Relaxed structures from a DFT study of Pb on In's site in InAs (F-43m)

They can include metastable forms and reference structures, such as a clean host or a free molecule. Learned potentials proposed many of the starting structures, and made any amorphous part.

A periodic cell (As27In26Pb, charge +1), relaxed in r2SCAN+rVV10:
54
Lattice="9.1235 0 -9.1235 0 9.1235 -9.1235 9.1235 9.1235 0" pbc="T T T"
As 13.707 13.709 -16.711
As 16.714 16.703 -16.693
As 10.721 10.706 -16.644
As 10.656 7.6 -13.657
As 7.619 10.642 -13.668
As 13.698 10.668 -13.674
As 10.667 13.706 -13.67
As 16.719 13.705 -13.692
As 13.687 16.739 -13.682
In 6.087 6.104 -12.159
In 6.094 12.16 -12.151
In 9.134 9.126 -12.145
In 12.163 12.17 -12.147
As 16.673 10.702 -10.697
As 10.672 16.703 -10.662
As 10.642 4.571 -10.631
As 7.604 7.607 -10.639
As 13.68 7.605 -10.639
As 4.573 10.644 -10.625
As 10.648 10.648 -10.637
As 7.616 13.674 -10.638
As 13.677 13.707 -10.649
Pb 9.137 0.056 -9.109
In 6.057 3.079 -9.093
In 3.058 6.08 -9.079
In 9.124 6.1 -9.116
In 6.095 9.127 -9.111
In 12.162 9.131 -9.12
In 9.135 12.164 -9.112
As 7.61 4.57 -7.6
As 4.582 7.602 -7.588
As 10.646 7.609 -7.603
As 7.607 10.647 -7.601
As 13.683 10.641 -7.604
As 10.655 13.671 -7.592
In 6.08 0.035 -6.061
In 3.054 3.035 -6.068
In 0.048 6.076 -6.061
In 6.082 6.067 -6.064
In 12.171 6.107 -6.082
In 9.129 9.13 -6.089
In 6.099 12.171 -6.086
In 9.106 3.083 -6.039
In 3.082 9.09 -6.036
As 7.606 7.604 -4.576
As 10.64 10.641 -4.564
As 4.569 4.545 -4.548
In 0.03 3.079 -3.064
In 6.07 9.09 -3.058
In 3.061 0.036 -3.044
In 3.058 6.068 -3.03
In 9.097 6.081 -3.05
In 3.079 3.084 -0.012
In 6.09 6.082 -0.029

A periodic cell (As27In26Pb, charge -1), relaxed in r2SCAN+rVV10:
54
Lattice="9.1235 0 -9.1235 0 9.1235 -9.1235 9.1235 9.1235 0" pbc="T T T"
In 15.259 15.248 -18.222
Pb 9.545 9.401 -17.826
As 13.737 13.694 -16.795
As 16.725 16.779 -16.712
As 11.355 11.432 -16.018
In 12.111 15.075 -15.252
In 15.15 12.127 -15.213
In 18.171 15.192 -15.218
As 10.607 7.593 -13.72
As 7.511 10.6 -13.7
As 16.701 13.631 -13.699
As 13.63 16.616 -13.737
As 13.777 10.558 -13.594
As 10.563 13.688 -13.635
In 12.17 6.13 -12.187
In 9.092 9.121 -12.191
In 12.15 12.122 -12.226
In 18.226 12.146 -12.16
In 15.186 15.162 -12.183
In 9.144 15.245 -12.108
In 15.32 9.133 -12.049
As 10.641 4.587 -10.694
As 7.576 7.578 -10.672
As 4.551 10.604 -10.733
As 10.619 10.623 -10.665
As 13.667 13.626 -10.677
As 7.587 13.696 -10.655
As 13.702 7.602 -10.635
As 10.661 16.773 -10.644
As 16.842 10.629 -10.525
In 6.059 9.122 -9.154
In 12.154 15.186 -9.201
In 9.108 6.073 -9.14
In 12.148 9.109 -9.136
In 15.204 12.143 -9.147
In 9.099 12.158 -9.144
As 7.551 4.585 -7.612
As 4.53 7.589 -7.643
As 10.633 7.572 -7.61
As 7.583 10.623 -7.622
As 13.654 10.64 -7.613
As 10.611 13.702 -7.636
In 9.003 3.049 -6.055
In 6.061 6.127 -6.079
In 3.072 9.107 -6.057
In 9.11 9.108 -6.092
In 15.12 9.053 -6.092
In 12.129 12.184 -6.114
As 4.534 4.578 -4.589
As 10.635 10.64 -4.585
As 7.61 7.599 -4.542
In 6.061 3.072 -3.065
In 12.158 9.054 -3.119
In 3.078 3.056 -0.116

A periodic cell (As27In26Pb, atomic moments summing to 0.6 μB), relaxed in r2SCAN+rVV10:
54
Lattice="9.1235 0 -9.1235 0 9.1235 -9.1235 9.1235 9.1235 0" pbc="T T T"
In 15.196 15.192 -18.227
As 10.685 10.707 -16.677
As 13.678 13.675 -16.711
As 16.633 16.67 -16.61
In 9.126 6.069 -15.172
In 12.169 9.123 -15.188
In 15.208 12.169 -15.188
In 12.168 15.21 -15.195
As 10.645 7.601 -13.672
As 7.601 10.643 -13.67
As 13.688 10.636 -13.673
As 10.651 13.675 -13.685
As 16.725 13.679 -13.664
As 13.681 16.709 -13.664
In 12.182 6.094 -12.154
In 9.132 9.132 -12.152
In 12.176 12.171 -12.154
In 9.144 15.197 -12.165
In 6.095 6.092 -12.148
In 15.214 9.127 -12.15
In 6.098 12.175 -12.146
As 16.684 10.731 -10.677
As 10.736 16.682 -10.707
As 10.65 4.578 -10.638
As 7.609 7.612 -10.632
As 13.695 7.606 -10.625
As 4.573 10.649 -10.635
As 10.65 10.652 -10.634
As 7.613 13.697 -10.63
As 13.693 13.69 -10.64
In 6.065 3.072 -9.097
In 3.066 6.077 -9.109
In 9.128 6.094 -9.112
In 6.089 9.133 -9.108
In 12.169 9.132 -9.112
In 9.13 12.174 -9.11
Pb 9.101 18.202 -9.109
As 7.602 4.578 -7.59
As 4.568 7.607 -7.591
As 10.649 7.607 -7.592
As 7.607 10.651 -7.591
As 13.681 10.65 -7.59
As 10.645 13.697 -7.595
In 3.045 3.059 -6.074
In 9.107 3.059 -6.059
In 6.088 6.098 -6.059
In 9.129 9.132 -6.072
In 6.038 0.015 -6.028
As 10.654 10.648 -4.56
As 4.571 4.563 -4.548
As 7.618 7.607 -4.543
In 3.076 0.019 -3.055
In 0.026 3.063 -3.047
In 3.056 3.061 -0.006

A periodic cell (As64In63Pb, charge +1), relaxed in r2SCAN+rVV10:
128
Lattice="-12.1647 0 12.1647 0 12.1647 12.1647 -12.1647 12.1647 0" pbc="T T T"
In -3.069 3.072 0.027
In -6.086 6.088 0.005
In -9.104 9.107 0.034
In -6.087 3.045 3.045
In -9.117 6.075 3.047
In -3.047 6.086 3.047
In -6.076 9.116 3.05
In -3.061 0.035 3.063
In -0.027 3.073 3.07
In -12.13 9.107 3.062
In -9.096 12.136 3.07
As -4.562 4.559 4.562
As -7.601 7.599 4.564
As -10.64 10.644 4.577
As -13.68 13.686 4.575
In -6.082 0.009 6.082
In -9.119 3.045 6.077
In -3.045 3.046 6.088
In -12.159 6.088 6.079
In -6.082 6.077 6.083
In -0.005 6.087 6.086
In -15.203 9.129 6.084
In -9.114 9.115 6.091
In -3.048 9.116 6.076
In -12.161 12.165 6.097
In -6.081 12.162 6.083
In -9.122 15.208 6.09
As -7.603 4.56 7.603
As -10.642 7.603 7.605
As -4.562 7.599 7.601
As -13.685 10.643 7.606
As -7.601 10.644 7.604
As -16.724 13.687 7.606
As -10.64 13.688 7.606
As -13.683 16.726 7.604
In -9.102 0.035 9.102
In -6.077 3.046 9.121
In -12.137 3.072 9.096
In -15.207 6.093 9.122
In -9.118 6.086 9.12
In -3.045 6.076 9.118
In -18.245 9.13 9.125
In -12.162 9.124 9.125
In -6.087 9.116 9.117
In -0.031 9.107 9.101
In -3.065 12.136 9.097
In -15.204 12.167 9.126
In -9.123 12.162 9.124
In -12.165 15.205 9.125
In -6.088 15.208 9.123
In -9.125 18.247 9.126
As -10.645 4.574 10.646
As -13.687 7.607 10.643
As -7.602 7.603 10.643
As -16.724 10.644 10.645
As -10.643 10.644 10.644
As -4.573 10.645 10.641
As -19.756 13.687 10.649
As -13.684 13.686 10.645
As -7.604 13.688 10.64
As -16.724 16.726 10.645
As -10.641 16.725 10.642
As -13.682 19.755 10.643
In -9.095 3.073 12.139
In -3.057 9.107 12.132
Pb -12.161 0.017 12.166
In -12.165 6.097 12.165
In -6.077 6.089 12.16
In -15.206 9.125 12.168
In -9.124 9.124 12.162
In -18.234 12.166 12.168
In -12.165 12.165 12.165
In -6.095 12.165 12.161
In -15.204 15.205 12.164
In -9.124 15.205 12.165
In -12.163 18.234 12.165
As -13.684 4.574 13.684
As -16.725 7.603 13.686
As -10.642 7.606 13.686
As -19.753 10.645 13.689
As -13.686 10.645 13.685
As -7.605 10.643 13.684
As -22.759 13.737 13.736
As -16.724 13.688 13.688
As -10.644 13.686 13.684
As -4.573 13.685 13.681
As -19.759 16.736 13.692
As -13.686 16.725 13.686
As -7.603 16.725 13.684
As -16.722 19.773 13.687
As -10.643 19.755 13.686
As -13.723 22.775 13.725
In -9.122 6.093 15.207
In -12.168 9.124 15.204
In -6.083 9.129 15.203
In -15.206 12.162 15.205
In -9.125 12.167 15.203
In -18.24 15.209 15.207
In -12.163 15.205 15.204
In -15.202 18.248 15.203
As -13.686 7.603 16.725
As -16.726 10.644 16.727
As -10.644 10.643 16.722
As -19.763 13.694 16.731
As -13.689 13.688 16.722
As -7.604 13.686 16.724
As -22.801 16.735 16.733
As -16.724 16.733 16.725
As -10.645 16.725 16.726
As -19.764 19.775 16.727
As -13.686 19.772 16.725
As -16.726 22.811 16.727
In -9.124 9.13 18.243
In -12.167 12.166 18.231
In -15.206 15.209 18.241
In -18.246 18.252 18.246
As -13.687 10.645 19.752
As -16.728 13.693 19.764
As -10.648 13.686 19.755
As -19.767 16.733 19.768
As -13.691 16.736 19.761
As -22.804 19.771 19.767
As -16.728 19.774 19.765
As -19.766 22.811 19.766
As -13.731 13.735 22.762
As -16.732 16.735 22.802
As -19.768 19.772 22.806
As -22.768 22.772 22.767

A periodic cell (As27In26Pb, charge +1), relaxed in HSE06:
54
Lattice="9.1235 0 -9.1235 0 9.1235 -9.1235 9.1235 9.1235 0" pbc="T T T"
As 13.707 13.709 -16.711
As 16.714 16.703 -16.693
As 10.721 10.706 -16.644
As 10.656 7.6 -13.657
As 7.619 10.642 -13.668
As 13.698 10.668 -13.674
As 10.667 13.706 -13.67
As 16.719 13.705 -13.692
As 13.687 16.739 -13.682
In 6.087 6.104 -12.159
In 6.094 12.16 -12.151
In 9.134 9.126 -12.145
In 12.163 12.17 -12.147
As 16.673 10.702 -10.697
As 10.672 16.703 -10.662
As 10.642 4.571 -10.631
As 7.604 7.607 -10.639
As 13.68 7.605 -10.639
As 4.573 10.644 -10.625
As 10.648 10.648 -10.637
As 7.616 13.674 -10.638
As 13.677 13.707 -10.649
Pb 9.137 0.056 -9.109
In 6.057 3.079 -9.093
In 3.058 6.08 -9.079
In 9.124 6.1 -9.116
In 6.095 9.127 -9.111
In 12.162 9.131 -9.12
In 9.135 12.164 -9.112
As 7.61 4.57 -7.6
As 4.582 7.602 -7.588
As 10.646 7.609 -7.603
As 7.607 10.647 -7.601
As 13.683 10.641 -7.604
As 10.655 13.671 -7.592
In 6.08 0.035 -6.061
In 3.054 3.035 -6.068
In 0.048 6.076 -6.061
In 6.082 6.067 -6.064
In 12.171 6.107 -6.082
In 9.129 9.13 -6.089
In 6.099 12.171 -6.086
In 9.106 3.083 -6.039
In 3.082 9.09 -6.036
As 7.606 7.604 -4.576
As 10.64 10.641 -4.564
As 4.569 4.545 -4.548
In 0.03 3.079 -3.064
In 6.07 9.09 -3.058
In 3.061 0.036 -3.044
In 3.058 6.068 -3.03
In 9.097 6.081 -3.05
In 3.079 3.084 -0.012
In 6.09 6.082 -0.029

A periodic cell (As27In26Pb, net moment 1 μB), relaxed in HSE06:
54
Lattice="9.1235 0 -9.1235 0 9.1235 -9.1235 9.1235 9.1235 0" pbc="T T T"
In 15.192 15.192 -18.224
As 10.688 10.71 -16.674
As 13.68 13.676 -16.709
As 16.626 16.662 -16.601
In 9.123 6.068 -15.168
In 12.171 9.127 -15.19
In 15.208 12.165 -15.19
In 12.164 15.206 -15.197
As 10.646 7.606 -13.674
As 7.601 10.649 -13.669
As 13.688 10.639 -13.674
As 10.651 13.676 -13.681
As 16.722 13.68 -13.666
As 13.685 16.707 -13.67
In 12.178 6.097 -12.153
In 3.081 9.137 -12.184
In 9.13 9.132 -12.152
In 15.21 9.131 -12.153
In 12.173 12.167 -12.155
In 9.142 15.197 -12.168
In 6.093 6.088 -12.147
In 6.096 12.181 -12.145
As 16.678 10.736 -10.681
As 10.75 16.671 -10.72
As 10.653 4.576 -10.636
As 7.608 7.611 -10.63
As 13.696 7.608 -10.625
As 10.649 10.649 -10.632
As 4.572 10.652 -10.636
As 7.614 13.701 -10.626
As 13.693 13.685 -10.64
In 6.066 3.072 -9.097
In 3.07 6.072 -9.114
In 9.129 6.092 -9.111
In 6.087 9.133 -9.109
In 12.17 9.131 -9.11
In 9.131 12.173 -9.11
Pb 9.107 18.201 -9.117
As 7.603 4.577 -7.588
As 4.566 7.608 -7.591
As 10.649 7.608 -7.591
As 7.609 10.649 -7.59
As 13.684 10.652 -7.587
As 10.645 13.701 -7.594
In 3.043 3.059 -6.074
In 9.111 3.059 -6.059
In 6.088 6.099 -6.062
In 9.131 9.132 -6.069
In 6.042 0.013 -6.028
As 10.655 10.651 -4.554
As 4.569 4.568 -4.549
As 7.616 7.61 -4.543
In 0.021 3.067 -3.047
In 3.057 3.06 -0.001

A periodic cell (As27In26Pb, charge -1), relaxed in HSE06:
54
Lattice="9.1235 0 -9.1235 0 9.1235 -9.1235 9.1235 9.1235 0" pbc="T T T"
In 15.256 15.246 -18.216
Pb 9.543 9.409 -17.828
As 13.727 13.687 -16.795
As 16.735 16.784 -16.727
As 11.342 11.415 -16.031
In 15.147 12.13 -15.211
In 12.119 15.081 -15.245
In 18.173 15.199 -15.224
As 10.609 7.591 -13.719
As 7.519 10.603 -13.701
As 16.708 13.637 -13.7
As 13.635 16.636 -13.732
As 13.761 10.558 -13.608
As 10.565 13.683 -13.644
In 12.168 6.125 -12.184
In 9.094 9.119 -12.191
In 12.153 12.127 -12.226
In 18.22 12.141 -12.156
In 15.185 15.165 -12.185
In 15.311 9.143 -12.058
In 9.15 15.243 -12.111
As 10.637 4.583 -10.692
As 7.575 7.579 -10.671
As 4.551 10.606 -10.726
As 10.622 10.626 -10.667
As 13.667 13.634 -10.668
As 7.59 13.702 -10.653
As 13.708 7.603 -10.636
As 10.646 16.778 -10.633
As 16.842 10.618 -10.525
In 6.059 9.119 -9.151
In 15.208 12.139 -9.152
In 12.148 15.193 -9.197
In 9.107 6.072 -9.139
In 12.149 9.108 -9.137
In 9.101 12.158 -9.144
As 7.552 4.58 -7.615
As 4.531 7.587 -7.64
As 10.636 7.572 -7.608
As 7.581 10.627 -7.62
As 13.662 10.637 -7.615
As 10.612 13.702 -7.633
In 9.012 3.046 -6.062
In 6.064 6.123 -6.08
In 3.062 9.107 -6.066
In 9.109 9.108 -6.093
In 15.136 9.054 -6.098
In 12.13 12.176 -6.114
As 4.536 4.574 -4.588
As 10.631 10.637 -4.58
As 7.609 7.601 -4.536
In 6.065 3.065 -3.061
In 12.15 9.055 -3.105
In 3.07 3.052 -0.109

A periodic cell (As27In26Pb, charge +1), relaxed in DD-RSH-CAM:
54
Lattice="9.1235 0 -9.1235 0 9.1235 -9.1235 9.1235 9.1235 0" pbc="T T T"
As 13.707 13.709 -16.711
As 16.714 16.703 -16.693
As 10.721 10.706 -16.644
As 10.656 7.6 -13.657
As 7.619 10.642 -13.668
As 13.698 10.668 -13.674
As 10.667 13.706 -13.67
As 16.719 13.705 -13.692
As 13.687 16.739 -13.682
In 6.087 6.104 -12.159
In 6.094 12.16 -12.151
In 9.134 9.126 -12.145
In 12.163 12.17 -12.147
As 16.673 10.702 -10.697
As 10.672 16.703 -10.662
As 10.642 4.571 -10.631
As 7.604 7.607 -10.639
As 13.68 7.605 -10.639
As 4.573 10.644 -10.625
As 10.648 10.648 -10.637
As 7.616 13.674 -10.638
As 13.677 13.707 -10.649
Pb 9.137 0.056 -9.109
In 6.057 3.079 -9.093
In 3.058 6.08 -9.079
In 9.124 6.1 -9.116
In 6.095 9.127 -9.111
In 12.162 9.131 -9.12
In 9.135 12.164 -9.112
As 7.61 4.57 -7.6
As 4.582 7.602 -7.588
As 10.646 7.609 -7.603
As 7.607 10.647 -7.601
As 13.683 10.641 -7.604
As 10.655 13.671 -7.592
In 6.08 0.035 -6.061
In 3.054 3.035 -6.068
In 0.048 6.076 -6.061
In 6.082 6.067 -6.064
In 12.171 6.107 -6.082
In 9.129 9.13 -6.089
In 6.099 12.171 -6.086
In 9.106 3.083 -6.039
In 3.082 9.09 -6.036
As 7.606 7.604 -4.576
As 10.64 10.641 -4.564
As 4.569 4.545 -4.548
In 0.03 3.079 -3.064
In 6.07 9.09 -3.058
In 3.061 0.036 -3.044
In 3.058 6.068 -3.03
In 9.097 6.081 -3.05
In 3.079 3.084 -0.012
In 6.09 6.082 -0.029

A periodic cell (As27In26Pb, net moment 1 μB), relaxed in DD-RSH-CAM:
54
Lattice="9.1235 0 -9.1235 0 9.1235 -9.1235 9.1235 9.1235 0" pbc="T T T"
In 15.196 15.192 -18.227
As 10.685 10.707 -16.677
As 13.678 13.675 -16.711
As 16.633 16.67 -16.61
In 9.126 6.069 -15.172
In 12.169 9.123 -15.188
In 15.208 12.169 -15.188
In 12.168 15.21 -15.195
As 10.645 7.601 -13.672
As 7.601 10.643 -13.67
As 13.688 10.636 -13.673
As 10.651 13.675 -13.685
As 16.725 13.679 -13.664
As 13.681 16.709 -13.664
In 12.182 6.094 -12.154
In 9.132 9.132 -12.152
In 12.176 12.171 -12.154
In 9.144 15.197 -12.165
In 6.095 6.092 -12.148
In 15.214 9.127 -12.15
In 6.098 12.175 -12.146
As 16.684 10.731 -10.677
As 10.736 16.682 -10.707
As 10.65 4.578 -10.638
As 7.609 7.612 -10.632
As 13.695 7.606 -10.625
As 4.573 10.649 -10.635
As 10.65 10.652 -10.634
As 7.613 13.697 -10.63
As 13.693 13.69 -10.64
In 6.065 3.072 -9.097
In 3.066 6.077 -9.109
In 9.128 6.094 -9.112
In 6.089 9.133 -9.108
In 12.169 9.132 -9.112
In 9.13 12.174 -9.11
Pb 9.101 18.202 -9.109
As 7.602 4.578 -7.59
As 4.568 7.607 -7.591
As 10.649 7.607 -7.592
As 7.607 10.651 -7.591
As 13.681 10.65 -7.59
As 10.645 13.697 -7.595
In 3.045 3.059 -6.074
In 9.107 3.059 -6.059
In 6.088 6.098 -6.059
In 9.129 9.132 -6.072
In 6.038 0.015 -6.028
As 10.654 10.648 -4.56
As 4.571 4.563 -4.548
As 7.618 7.607 -4.543
In 3.076 0.019 -3.055
In 0.026 3.063 -3.047
In 3.056 3.061 -0.006

A periodic cell (As27In26Pb, charge -1), relaxed in DD-RSH-CAM:
54
Lattice="9.1235 0 -9.1235 0 9.1235 -9.1235 9.1235 9.1235 0" pbc="T T T"
In 15.26 15.25 -18.216
Pb 9.564 9.424 -17.807
As 13.728 13.686 -16.802
As 16.745 16.797 -16.737
As 11.351 11.428 -16.022
In 15.142 12.128 -15.211
In 12.116 15.072 -15.247
In 18.169 15.201 -15.228
As 10.606 7.59 -13.721
As 7.515 10.599 -13.701
As 16.708 13.635 -13.702
As 13.632 16.63 -13.735
As 13.763 10.55 -13.607
As 10.557 13.681 -13.643
In 12.167 6.127 -12.186
In 9.094 9.119 -12.191
In 12.152 12.125 -12.232
In 18.218 12.137 -12.153
In 15.185 15.164 -12.186
In 15.318 9.142 -12.051
In 9.15 15.247 -12.106
As 10.635 4.584 -10.694
As 7.575 7.579 -10.671
As 4.55 10.602 -10.73
As 10.623 10.628 -10.667
As 13.666 13.632 -10.669
As 7.589 13.702 -10.653
As 13.708 7.603 -10.635
As 10.636 16.791 -10.624
As 16.857 10.608 -10.511
In 6.059 9.12 -9.15
In 15.211 12.135 -9.155
In 12.144 15.195 -9.201
In 9.108 6.072 -9.138
In 12.149 9.108 -9.137
In 9.101 12.159 -9.144
As 7.55 4.581 -7.617
As 4.529 7.586 -7.643
As 10.637 7.571 -7.606
As 7.58 10.629 -7.619
As 13.662 10.638 -7.616
As 10.611 13.705 -7.634
In 9.007 3.041 -6.065
In 6.063 6.125 -6.081
In 3.059 9.106 -6.07
In 9.109 9.108 -6.093
In 15.134 9.05 -6.1
In 12.129 12.177 -6.114
As 4.536 4.575 -4.589
As 10.631 10.637 -4.579
As 7.61 7.601 -4.536
In 6.065 3.065 -3.061
In 12.148 9.052 -3.106
In 3.067 3.048 -0.114
